Relaxed structures: ThAu2In

The outermost plane of Au on both faces of a (110) film of ThAu2In was replaced by Pd, Ag or Hg. The film has 20 atoms in its cell. They relaxed, at the in-plane lattice that an earlier step gave it.

A (110) film of ThAu2In, about 12 Å thick, relaxed in PBEsol:
20
Lattice="5.0012 0 0 0 7.0728 0 0 0 23.0031" pbc="T T F"
Au 0 1.741 6.365
Au 0 5.332 6.365
In 2.501 0 6.451
Th 2.501 3.536 6.754
Th 0 0 8.846
Au 2.501 1.7 9.081
In 0 3.536 9.099
Au 2.501 5.373 9.081
In 2.501 0 11.502
Au 0 1.672 11.502
Th 2.501 3.536 11.502
Au 0 5.401 11.502
Au 2.501 1.7 13.922
In 0 3.536 13.904
Au 2.501 5.373 13.922
Th 0 0 14.157
Th 2.501 3.536 16.25
In 2.501 0 16.552
Au 0 1.741 16.638
Au 0 5.332 16.638

A (110) film of ThAu2In, about 12 Å thick, relaxed in r2SCAN:
20
Lattice="5.0012 0 0 0 7.0728 0 0 0 23.0031" pbc="T T F"
Au 0 1.688 6.17
Au 0 5.384 6.17
In 2.501 0 6.294
Th 2.501 3.536 6.664
Th 0 0 8.757
Au 2.501 1.707 9.03
Au 2.501 5.365 9.03
In 0 3.536 9.087
In 2.501 0 11.502
Au 0 1.648 11.502
Th 2.501 3.536 11.502
Au 0 5.424 11.502
In 0 3.536 13.916
Au 2.501 1.707 13.973
Au 2.501 5.365 13.973
Th 0 0 14.246
Th 2.501 3.536 16.339
In 2.501 0 16.709
Au 0 1.688 16.833
Au 0 5.384 16.833

A (110) film of ThAu2In, about 12 Å thick, with Pd for the outermost Au, relaxed in PBEsol:
20
Lattice="5.0012 0 0 0 7.0728 0 0 0 23.2744" pbc="T T F"
In 2.501 0 6.708
Th 2.501 3.536 6.663
Pd 0 1.799 6.972
Pd 0 5.274 6.972
Au 2.501 1.802 9.032
Au 2.501 5.27 9.032
In 0 3.536 9.137
Th 0 0 9.215
In 2.501 0 11.637
Au 0 1.822 11.637
Th 2.501 3.536 11.637
Au 0 5.251 11.637
Th 0 0 14.059
In 0 3.536 14.138
Au 2.501 1.802 14.242
Au 2.501 5.27 14.242
Pd 0 1.799 16.302
Pd 0 5.274 16.302
In 2.501 0 16.566
Th 2.501 3.536 16.611

A (110) film of ThAu2In, about 12 Å thick, with Pd for the outermost Au, relaxed in r2SCAN:
20
Lattice="5.0012 0 0 0 7.0728 0 0 0 23.2744" pbc="T T F"
Th 2.501 3.536 6.541
In 2.501 0 6.608
Pd 0 1.753 6.877
Pd 0 5.319 6.877
Au 2.501 1.825 8.956
In 0 3.536 9.048
Au 2.501 5.248 8.956
Th 0 0 9.195
In 2.501 0 11.637
Au 0 1.828 11.637
Th 2.501 3.536 11.637
Au 0 5.245 11.637
Th 0 0 14.08
In 0 3.536 14.226
Au 2.501 1.825 14.319
Au 2.501 5.248 14.319
Pd 0 1.753 16.397
Pd 0 5.319 16.397
In 2.501 0 16.666
Th 2.501 3.536 16.733

A (110) film of ThAu2In, about 12 Å thick, with Ag for the outermost Au, relaxed in PBEsol:
20
Lattice="5.0012 0 0 0 7.0728 0 0 0 23.2744" pbc="T T F"
Ag 0 1.529 6.396
Ag 0 5.544 6.396
In 2.501 0 6.657
Th 2.501 3.536 6.909
Th 0 0 9.111
In 0 3.536 9.127
Au 2.501 1.702 9.191
Au 2.501 5.37 9.191
In 2.501 0 11.637
Au 0 1.766 11.637
Th 2.501 3.536 11.637
Au 0 5.307 11.637
Au 2.501 1.702 14.084
In 0 3.536 14.147
Au 2.501 5.37 14.084
Th 0 0 14.163
Th 2.501 3.536 16.365
In 2.501 0 16.617
Ag 0 1.529 16.879
Ag 0 5.544 16.879

A (110) film of ThAu2In, about 12 Å thick, with Ag for the outermost Au, relaxed in r2SCAN:
20
Lattice="5.0012 0 0 0 7.0728 0 0 0 23.2744" pbc="T T F"
Ag 0 1.507 6.183
Ag 0 5.566 6.183
In 2.501 0 6.506
Th 2.501 3.536 6.82
Th 0 0 9.018
Au 2.501 1.71 9.136
In 0 3.536 9.137
Au 2.501 5.363 9.136
In 2.501 0 11.637
Au 0 1.718 11.637
Th 2.501 3.536 11.637
Au 0 5.355 11.637
Au 2.501 1.71 14.139
In 0 3.536 14.138
Au 2.501 5.363 14.139
Th 0 0 14.257
Th 2.501 3.536 16.454
In 2.501 0 16.768
Ag 0 1.507 17.092
Ag 0 5.566 17.092

A (110) film of ThAu2In, about 12 Å thick, with Hg for the outermost Au, relaxed in PBEsol:
20
Lattice="5.0012 0 0 0 7.0728 0 0 0 23.2744" pbc="T T F"
Hg 0 1.706 6.199
Hg 0 5.367 6.199
In 2.501 0 6.592
Th 2.501 3.536 6.901
Th 0 0 9.085
Au 2.501 1.681 9.193
In 0 3.536 9.209
Au 2.501 5.392 9.193
In 2.501 0 11.637
Au 0 1.731 11.637
Th 2.501 3.536 11.637
Au 0 5.342 11.637
Au 2.501 1.681 14.082
In 0 3.536 14.066
Au 2.501 5.392 14.082
Th 0 0 14.189
Th 2.501 3.536 16.373
In 2.501 0 16.683
Hg 0 1.706 17.076
Hg 0 5.367 17.076

A (110) film of ThAu2In, about 12 Å thick, with Hg for the outermost Au, relaxed in r2SCAN:
20
Lattice="5.0012 0 0 0 7.0728 0 0 0 23.2744" pbc="T T F"
Hg 0 1.692 6.024
Hg 0 5.38 6.024
In 2.501 0 6.459
Th 2.501 3.536 6.805
Th 0 0 9.032
Au 2.501 1.695 9.133
Au 2.501 5.378 9.133
In 0 3.536 9.177
In 2.501 0 11.637
Au 0 1.71 11.637
Th 2.501 3.536 11.637
Au 0 5.362 11.637
Au 2.501 1.695 14.142
In 0 3.536 14.097
Au 2.501 5.378 14.142
Th 0 0 14.242
Th 2.501 3.536 16.47
In 2.501 0 16.815
Hg 0 1.692 17.25
Hg 0 5.38 17.25
